Relaxed structures: In3AsSb2

The amount of Zn in In3AsSb2 was varied, by putting it in place of one In atom (next to 2 As and 2 Sb) in cells of 30 and 12 atoms. In each cell the atoms and the lattice relaxed.

Zn substituting for In (next to 2 As and 2 Sb) in In3AsSb2 (Imm2), 6.67% Zn, relaxed in PBEsol (VASP):
30
Lattice="6.7001 6.7472 3.182 6.7001 -6.7472 3.182 8.921 0 -6.3376" pbc="T T T"
In 11.103 -2.137 -3.117
In 11.103 2.137 -3.117
In 15.619 -2.181 -3.039
In 15.619 2.181 -3.039
Sb 15.625 -4.654 -1.698
Sb 15.625 4.654 -1.698
Sb 11.149 -4.51 -1.59
As 6.674 0 -1.58
As 11.162 0 -1.567
Sb 11.149 4.51 -1.59
As 2.113 0 -1.474
As 15.647 0 -1.55
In 4.414 0 -0.139
In 8.916 0 -0.125
In 13.404 0 -0.103
In 17.913 0 -0.127
In 13.431 -4.609 0.049
In 13.431 4.609 0.049
In 8.925 -4.645 0.129
In 8.925 4.645 0.129
Sb 4.47 -2.238 1.584
Sb 8.933 -2.236 1.591
Sb 13.406 -2.25 1.59
Sb 4.47 2.238 1.584
Sb 8.933 2.236 1.591
Sb 13.406 2.25 1.59
In 11.167 -2.109 3.294
In 11.167 2.109 3.294
As 11.295 0 4.865
Zn 13.391 0 6.195

Zn substituting for In (next to 2 As and 2 Sb) in In3AsSb2 (Imm2), 16.7% Zn, relaxed in PBEsol (VASP):
12
Lattice="-4.3708 0 -6.3121 -4.4169 0 6.3445 2.1854 6.6778 3.156" pbc="T T T"
In -2.224 2.128 -3.038
Sb -2.195 4.604 -1.695
As -6.693 0 -1.459
As -2.094 0 -1.484
In -4.385 0 -0.146
In -4.339 4.6 0.103
In -0.038 4.55 0.118
Sb -0.009 2.074 1.461
Sb -4.415 2.218 1.588
In -2.154 2.078 3.259
Sb -2.229 4.459 4.744
Zn -4.411 0 6.17
